Computed properties of Sc3CoAl (P63/mmc)

This crystal was built from Sc3CoIn (P63/mmc) by replacing In by Al.

How was it computed?
VASP relaxed the cell in r2SCAN, with PBE PAW potentials (Al, Sc_sv, Co), a 450 eV cutoff, Gaussian smearing of 0.1 eV. A copy was also relaxed with PBEsol (VASP) and the machine-learned potential MACE-MPA-0.

Computing times, on virtual CPUs of a shared AMD EPYC server
Method | k-points | One run
r2SCAN (VASP) | 5×5×6 | 5.7 min on 2 CPUs
PBEsol (VASP) | 5×5×6 | 1.7 min on 1 CPU
mBEEF (VASP) | 5×5×6 | 9.7 min on 1 CPU
MACE-MPA-0 | n/a | under 1 s on 1 CPU
One run is the wall time to compute the 10-atom cell from scratch, at fixed geometry with those k-points, plus any analysis of its bands, orbitals and charges, which differs between methods.

The properties listed below are for a state with no moment on Co. The density of states is a broadened average over interpolated bands, and can be 20% or more from the value at the Fermi level itself.

Where are the atoms?
{"space_group": "P63/mmc (No. 194)", "abc_angstrom": [6.826, 6.826, 4.962], "angles": [90, 90, 120], "sites": [["Sc", "6h", 0.1813, 0.3627, 0.25], ["Co", "2a", 0, 0, 0], ["Al", "2d", 0.6667, 0.3333, 0.25]]}

What is known of its stability?
At 0 K, MACE-MPA-0 finds it unstable, with imaginary vibration at the zone centre (down to 47i cm⁻¹).

What does the calculation predict?
Method | Formation energy (eV/atom) | Volume per atom (Å³) | Bulk modulus (GPa) | Density of states at E_F (states/eV per atom)
r2SCAN | −0.230 | 20.02 | n/a | 0.83
PBEsol | −0.265 | 19.48 | n/a | 0.90
MACE-MPA-0 | −0.227 | 19.89 | 69 | n/a

It has no band gap in r2SCAN, and the states at the Fermi level are mainly Sc d.